Relaxed structures: InGa2AsSb2

In InGa2AsSb2, every Ga atom was replaced by B or Al. Each began in the structure of InGa2AsSb2, and the atoms and the lattice relaxed within its symmetry.

InAl2AsSb2 (I-4m2), held on the lattice of InGa2AsSb2, relaxed in LDA (VASP):
{"group": "I-4m2", "cell": {"a": 4.276, "c": 18.171}, "sites": [["Al", "4e", 0, 0, 0.322], ["As", "2d", 0, 0.5, 0.75], ["In", "2a", 0, 0, 0], ["Sb", "4f", 0, 0.5, 0.0944]]}
